Relaxed structures: InAlPAs

Films of InAlPAs with (11-20) faces were cut to different thicknesses. Each has the bulk's composition, and bare surfaces. Indices refer to the conventional cell of the ordered crystal (R3m). The in-plane lattice was held at the bulk's, and all atoms relaxed.

The (11-20) surface of InAlPAs (R3m), 10.3 Å film, relaxed in PBE (VASP):
20
Lattice="7.1845 0.0013 0 -2.3618 6.7307 0 0 0 21.2323" pbc="T T F"
As -1.085 6.049 6.038
P 3.475 2.45 6.544
In 5.747 3.567 6.793
Al 3.333 0.164 7.113
In -2.302 6.629 8.379
As 0.218 2.51 8.499
Al 2.565 3.288 8.577
P 2.429 5.754 8.626
P 3.572 2.417 10.616
In 6.022 3.269 10.616
As -1.013 5.904 10.616
Al 1.366 6.683 10.616
P 2.429 5.754 12.607
As 0.218 2.51 12.733
Al 2.565 3.288 12.655
In -2.302 6.629 12.853
Al 3.333 0.164 14.119
In 5.747 3.567 14.439
P 3.475 2.45 14.688
As -1.085 6.049 15.194
